Relaxed structures: Ti

The amount of Hf in Ti was varied, by putting it in place of one Ti atom in cells of 36, 24 and 16 atoms. In each cell the atoms and the lattice relaxed.

Hf substituting for Ti in Ti (P63/mmc), 2.78% Hf, relaxed in PBEsol (VASP):
{"group": "P-6m2", "cell": {"a": 8.708, "c": 9.192}, "sites": [["Hf", "1a", 0, 0, 0], ["Ti", "1b", 0, 0, 0.5], ["Ti", "1c", "1/3", "2/3", 0], ["Ti", "1d", "1/3", "2/3", 0.5], ["Ti", "1e", "2/3", "1/3", 0], ["Ti", "1f", "2/3", "1/3", 0.5], ["Ti", "6l", 0.0021, 0.3381, 0], ["Ti", "6m", 0.3343, 0.0011, 0.5], ["Ti", "6n", 0.1108, 0.5554, 0.2513], ["Ti", "6n", 0.1132, 0.2263, 0.2534], ["Ti", "6n", 0.444, 0.222, 0.2494]]}

Hf substituting for Ti in Ti (P63/mmc), 4.17% Hf, relaxed in PBEsol (VASP):
{"group": "R32", "cell": {"a": 10.079, "c": 13.778}, "sites": [["Hf", "3a", 0, 0, 0], ["Ti", "6c", 0, 0, 0.3322], ["Ti", "9d", 0, 0.5009, 0], ["Ti", "9e", 0, 0.1636, 0.5], ["Ti", "9e", 0, 0.6642, 0.5], ["Ti", "18f", 0.0003, 0.1702, 0.8316], ["Ti", "18f", 0.0038, 0.5009, 0.3323]]}

Hf substituting for Ti in Ti (P63/mmc), 6.25% Hf, relaxed in PBEsol (VASP):
{"group": "Fmm2", "cell": {"a": 9.231, "b": 11.665, "c": 10.076}, "sites": [["Hf", "4a", 0, 0, 0.8334], ["Ti", "4a", 0, 0, 0.3341], ["Ti", "8b", 0.25, 0.25, 0.1683], ["Ti", "8c", 0, 0.125, 0.5813], ["Ti", "8c", 0, 0.128, 0.0852], ["Ti", "8c", 0, 0.2474, 0.334], ["Ti", "8d", 0.2461, 0, 0.1627], ["Ti", "16e", 0.2479, 0.1271, 0.4174]]}
